Crystal record: Ga3B2NP4 (R3m)

This crystal was modelled from Ga3Al2NP4 (R3m; itself made from GaP by substitution) by replacing Al by B.

How was it computed?
Structure relaxed by r2SCAN in the program VASP. Relaxed separately: PBEsol (VASP) and the machine-learned potential PET-MAD-S 1.6.

Computing times, on virtual CPUs of a shared Intel Xeon server
Method | k-points | One run
r2SCAN (VASP) | 10×10×10 | 2 min on 12 CPUs
PBEsol (VASP) | 10×10×10 | 2.2 min on 4 CPUs
PET-MAD-S 1.6 | n/a | under 1 s on 1 CPU
One run is the wall time to compute the 10-atom cell from scratch, at fixed geometry with those k-points, plus any analysis of its bands, orbitals and charges, which differs between methods.

The formation energy's elemental references include orthorhombic P.

Where are the atoms?
The crystal is trigonal (R3m). Its primitive cell in POSCAR format:
Ga3B2NP4
1.0
1.7343 3.0039 0
-1.7343 3.0039 0
0 -2.0026 14.4021
N B P Ga
1 2 4 3
Direct
0.1539 0.1539 0.4618
0.1898 0.1898 0.5695
0.4044 0.4044 0.2131
0.9495 0.9495 0.8484
0.5393 0.5393 0.6178
0.7519 0.7519 0.2556
0.359 0.359 0.077
0.0027 0.0027 0.0082
0.5931 0.5931 0.7793
0.8064 0.8064 0.4192

What does the calculation predict?
Property | Method and value
Formation energy (eV/atom) | r2SCAN gives −0.280, PBEsol gives −0.221, PET-MAD-S 1.6 gives −0.297
Volume per atom (Å³) | r2SCAN gives 15.01, PBEsol gives 14.85, PET-MAD-S 1.6 gives 14.91
Bulk modulus (GPa) | PET-MAD-S 1.6 gives 120

It has no band gap in r2SCAN.

What is known of its stability?
At 0 K, PET-MAD-S 1.6 finds no imaginary vibration in a supercell of 40 atoms.